Relaxed structures: P3N5

Films of P3N5 with (100) faces were cut to different thicknesses. Each has the bulk's composition, and bare surfaces. The in-plane lattice was held at the bulk's, and all atoms relaxed.

The (100) surface of P3N5 (Imm2), 3.9 Å film, relaxed in r2SCAN (VASP):
24
Lattice="4.4197 0 0 0 12.8995 0 0 0 15.6182" pbc="T T F"
N 1.483 4.984 6.406
P 0.458 6.45 6.384
N 1.483 7.915 6.406
N 1.95 0 6.527
P 0.849 1.603 6.524
P 0.849 11.297 6.524
N 3.723 3.767 7.242
N 3.723 9.133 7.242
P 2.987 0 7.809
N 4.118 1.201 7.809
N 1.573 2.523 7.809
P 1.645 4.358 7.809
N 4.108 6.45 7.809
P 1.645 8.542 7.809
N 1.573 10.376 7.809
N 4.118 11.698 7.809
N 3.723 3.767 8.377
N 3.723 9.133 8.377
N 1.95 0 9.091
P 0.849 1.603 9.094
P 0.849 11.297 9.094
N 1.483 4.984 9.213
P 0.458 6.45 9.234
N 1.483 7.915 9.213

The (100) surface of P3N5 (Imm2), 3.9 Å film, relaxed in PBEsol (VASP):
24
Lattice="4.4098 0 0 0 12.914 0 0 0 15.6182" pbc="T T F"
N 1.505 5.049 6.44
N 1.505 7.865 6.44
N 1.915 0 6.496
P 0.772 1.65 6.518
P 0.577 6.457 6.506
P 0.772 11.264 6.518
N 3.716 3.728 7.225
N 3.716 9.186 7.225
P 2.927 0 7.809
N 4.077 1.209 7.809
N 1.546 2.554 7.809
P 1.787 4.304 7.809
N 3.985 6.457 7.809
P 1.787 8.61 7.809
N 1.546 10.36 7.809
N 4.077 11.705 7.809
N 3.716 3.728 8.393
N 3.716 9.186 8.393
N 1.915 0 9.122
P 0.772 1.65 9.1
P 0.577 6.457 9.112
P 0.772 11.264 9.1
N 1.505 5.049 9.178
N 1.505 7.865 9.178

The (100) surface of P3N5 (Imm2), 5.2 Å film, relaxed in r2SCAN (VASP):
32
Lattice="4.4197 0 0 0 12.8995 0 0 0 16.9272" pbc="T T F"
N 1.628 0 5.901
P 0.313 2.08 6.449
N 3.426 3.03 6.442
N 3.426 9.869 6.442
P 0.313 10.82 6.449
N 3.986 0.703 7.041
N 3.986 12.196 7.041
N 2.04 5.123 7.051
N 2.04 7.777 7.051
P 2.465 0 7.19
P 1.367 6.45 7.419
P 2.541 3.698 7.539
P 2.541 9.201 7.539
N 1.176 2.684 7.896
N 1.176 10.216 7.896
N 4.391 6.45 8.155
N 2.181 0 8.772
N 3.385 3.766 9.032
N 3.385 9.134 9.032
P 0.331 2.752 9.388
P 0.331 10.148 9.388
P 3.577 0 9.508
P 0.255 6.45 9.738
N 4.25 1.327 9.876
N 1.776 5.746 9.886
N 1.776 7.153 9.886
N 4.25 11.572 9.876
N 1.216 3.42 10.485
P 2.522 4.37 10.478
P 2.522 8.529 10.478
N 1.216 9.48 10.485
N 3.838 6.45 11.026

The (100) surface of P3N5 (Imm2), 5.2 Å film, relaxed in PBEsol (VASP):
32
Lattice="4.4098 0 0 0 12.914 0 0 0 16.9272" pbc="T T F"
N 1.574 0 5.973
N 3.441 3.014 6.421
N 3.441 9.9 6.421
P 0.335 2.033 6.467
P 0.335 10.881 6.467
N 2.043 5.118 7.005
N 2.043 7.796 7.005
N 3.95 0.699 7.116
N 3.95 12.215 7.116
P 2.409 0 7.281
P 1.369 6.457 7.376
P 2.554 3.696 7.523
P 2.554 9.218 7.523
N 1.197 2.665 7.906
N 1.197 10.249 7.906
N 4.34 6.457 8.056
N 2.135 0 8.871
N 3.402 3.792 9.021
N 3.402 9.122 9.021
P 0.349 2.761 9.405
P 0.349 10.153 9.405
P 3.573 0 9.551
P 0.204 6.457 9.646
N 1.745 5.758 9.811
N 1.745 7.156 9.811
N 4.248 1.339 9.923
N 4.248 11.575 9.923
N 1.236 3.443 10.506
P 2.54 4.424 10.461
P 2.54 8.49 10.461
N 1.236 9.471 10.506
N 3.779 6.457 10.955

The (100) surface of P3N5 (Imm2), 6.5 Å film, relaxed in r2SCAN (VASP):
40
Lattice="4.4197 0 0 0 12.8995 0 0 0 18.2363" pbc="T T F"
N 2.249 0 6.362
N 1.814 5.081 6.452
N 1.814 7.819 6.452
P 0.139 2.339 6.553
P 0.139 10.56 6.553
N 3.532 3.559 6.732
P 1.171 6.45 6.722
N 3.532 9.34 6.732
P 2.341 4.078 7.719
P 2.341 8.821 7.719
P 2.993 0 7.753
N 4.022 1.303 7.83
N 1.233 2.821 7.832
N 4.391 6.45 7.772
N 1.233 10.079 7.832
N 4.022 11.596 7.83
N 2.158 0 9.118
P 0.163 2.351 9.118
N 3.39 3.557 9.118
N 1.8 5.084 9.118
P 0.816 6.45 9.118
N 1.8 7.816 9.118
N 3.39 9.342 9.118
P 0.163 10.549 9.118
N 4.022 1.303 10.407
N 1.233 2.821 10.405
N 1.233 10.079 10.405
N 4.022 11.596 10.407
P 2.993 0 10.483
P 2.341 4.078 10.517
N 4.391 6.45 10.464
P 2.341 8.821 10.517
N 3.532 3.559 11.504
P 1.171 6.45 11.514
N 3.532 9.34 11.504
P 0.139 2.339 11.683
P 0.139 10.56 11.683
N 1.814 5.081 11.785
N 1.814 7.819 11.785
N 2.249 0 11.874

The (100) surface of P3N5 (Imm2), 6.5 Å film, relaxed in PBEsol (VASP):
40
Lattice="4.4098 0 0 0 12.914 0 0 0 18.2363" pbc="T T F"
N 2.153 0 6.364
N 1.841 5.072 6.443
N 1.841 7.842 6.443
P 0.165 2.295 6.532
P 0.165 10.619 6.532
N 3.533 3.532 6.704
P 1.197 6.457 6.72
N 3.533 9.382 6.704
P 2.934 0 7.746
P 2.359 4.062 7.725
P 2.359 8.852 7.725
N 3.994 1.292 7.83
N 1.236 2.804 7.83
N 4.379 6.457 7.76
N 1.236 10.11 7.83
N 3.994 11.622 7.83
N 2.084 0 9.118
P 0.166 2.33 9.118
N 3.378 3.552 9.118
N 1.792 5.078 9.118
P 0.825 6.457 9.118
N 1.792 7.836 9.118
N 3.378 9.362 9.118
P 0.166 10.584 9.118
N 3.994 1.292 10.407
N 1.236 2.804 10.407
N 1.236 10.11 10.407
N 3.994 11.622 10.407
P 2.934 0 10.491
P 2.359 4.062 10.512
N 4.379 6.457 10.476
P 2.359 8.852 10.512
N 3.533 3.532 11.532
P 1.197 6.457 11.516
N 3.533 9.382 11.532
P 0.165 2.295 11.704
P 0.165 10.619 11.704
N 1.841 5.072 11.794
N 1.841 7.842 11.794
N 2.153 0 11.872
